Relaxed structures: CsBeCl3

In CsBeCl3, a fraction x of the Cl atoms was replaced by Br. Every composition used one cell of 10 atoms with 6 of these sites, and the atoms and the lattice relaxed.

CsBeCl3 (C2/m), relaxed in r2SCAN (our DFT code) (doubtful: two programs disagree under PBEsol):
{"group": "C2/m", "cell": {"a": 11.344, "b": 9.027, "c": 5.639, "beta": 90.21}, "sites": [["Be", "4g", 0, 0.3461, 0], ["Cl", "4i", 0.1002, 0.5, 0.8107], ["Cl", "8j", 0.1003, 0.2243, 0.2122], ["Cs", "4i", 0.1768, 0, 0.7141]]}

CsBeCl3 (C2/m), relaxed in optPBE-vdW (VASP):
{"group": "C2/m", "cell": {"a": 11.308, "b": 9.082, "c": 5.581, "beta": 90.24}, "sites": [["Be", "4g", 0, 0.3456, 0], ["Cl", "4i", 0.1003, 0.5, 0.1966], ["Cl", "8j", 0.1017, 0.2244, 0.7862], ["Cs", "4i", 0.1777, 0, 0.288]]}

Cs2Be2BrCl5 (Cm), relaxed in PBEsol (our DFT code) (doubtful: two programs disagree under PBEsol):
{"group": "Cm", "cell": {"a": 11.369, "b": 8.962, "c": 5.634, "beta": 92.11}, "sites": [["Be", "4b", 0.001, 0.3419, 0.9986], ["Br", "2a", 0.3942, 0, 0.2124], ["Cl", "2a", 0.0955, 0.5, 0.8165], ["Cl", "4b", 0.1051, 0.22, 0.2087], ["Cl", "4b", 0.3989, 0.2791, 0.7824], ["Cs", "2a", 0.1748, 0, 0.7195], ["Cs", "2a", 0.3254, 0.5, 0.2721]]}

Cs2Be2BrCl5 (Cm), relaxed in optPBE-vdW (VASP):
{"group": "Cm", "cell": {"a": 11.454, "b": 9.125, "c": 5.633, "beta": 90.95}, "sites": [["Be", "4b", 0.0016, 0.3412, 0.9969], ["Br", "2a", 0.3941, 0, 0.2174], ["Cl", "2a", 0.0968, 0.5, 0.8089], ["Cl", "4b", 0.1044, 0.2221, 0.209], ["Cl", "4b", 0.3997, 0.2779, 0.7825], ["Cs", "2a", 0.1751, 0, 0.7144], ["Cs", "2a", 0.3226, 0.5, 0.2827]]}

Cs2Be2Br3Cl3 (P1), relaxed in PBEsol (our DFT code):
10
Lattice="5.7871 -4.5752 -0.0331 5.7942 4.5851 0.0208 -0.318 0.0345 5.8381" pbc="T T T"
Cl 4.593 0.01 0.992
Br 6.959 -2.529 1.301
Br 6.958 2.541 1.341
Cs 9.557 -0.043 1.53
Cs 1.757 0.056 4.308
Br 4.299 -2.524 4.482
Cl 4.356 2.553 4.615
Cl 6.62 0.062 4.783
Be 5.459 -1.289 5.806
Be 5.441 1.421 5.808

Cs2Be2Br3Cl3 (P1), relaxed in optPBE-vdW (VASP):
10
Lattice="5.7983 -4.6854 0.1383 5.8209 4.7134 0.1802 -0.1523 0.0274 5.7637" pbc="T T T"
Cl 4.616 0.027 1.186
Br 7.007 -2.553 1.473
Br 7.001 2.595 1.499
Cs 9.573 -0.037 1.893
Cs 1.965 0.059 4.221
Br 4.45 -2.578 4.592
Cl 4.516 2.592 4.69
Cl 6.791 0.058 4.835
Be 5.64 -1.316 5.902
Be 5.623 1.459 5.885

Cs2Be2Br5Cl (Cm), relaxed in r2SCAN (our DFT code):
{"group": "Cm", "cell": {"a": 11.869, "b": 9.466, "c": 5.935, "beta": 92.29}, "sites": [["Be", "4b", 0.0006, 0.3506, 0.9995], ["Br", "2a", 0.3963, 0, 0.1994], ["Br", "4b", 0.1077, 0.2231, 0.2182], ["Br", "4b", 0.3963, 0.276, 0.7731], ["Cl", "2a", 0.0923, 0.5, 0.8296], ["Cs", "2a", 0.1725, 0, 0.7257], ["Cs", "2a", 0.3297, 0.5, 0.2637]]}

Cs2Be2Br5Cl (Cm), relaxed in PBEsol (our DFT code):
{"group": "Cm", "cell": {"a": 11.714, "b": 9.311, "c": 5.908, "beta": 93.49}, "sites": [["Be", "4b", 0.0005, 0.3502, 0], ["Br", "2a", 0.3965, 0, 0.198], ["Br", "4b", 0.1098, 0.2205, 0.2209], ["Br", "4b", 0.3941, 0.2778, 0.7702], ["Cl", "2a", 0.0927, 0.5, 0.8314], ["Cs", "2a", 0.1702, 0, 0.733], ["Cs", "2a", 0.3318, 0.5, 0.2555]]}

Cs2Be2Br5Cl (Cm), relaxed in optPBE-vdW (VASP):
{"group": "Cm", "cell": {"a": 11.804, "b": 9.557, "c": 5.858, "beta": 91.24}, "sites": [["Be", "4b", 0.001, 0.3505, 0.9982], ["Br", "2a", 0.396, 0, 0.2076], ["Br", "4b", 0.1089, 0.2241, 0.2197], ["Br", "4b", 0.3951, 0.2761, 0.7721], ["Cl", "2a", 0.0932, 0.5, 0.8194], ["Cs", "2a", 0.1734, 0, 0.7237], ["Cs", "2a", 0.3273, 0.5, 0.2694]]}

CsBeBr3 (C2/m), relaxed in optPBE-vdW (VASP):
{"group": "C2/m", "cell": {"a": 11.857, "b": 9.643, "c": 5.876, "beta": 91.17}, "sites": [["Be", "4g", 0, 0.3457, 0], ["Br", "4i", 0.1015, 0.5, 0.7964], ["Br", "8j", 0.107, 0.2216, 0.2222], ["Cs", "4i", 0.1743, 0, 0.7258]]}
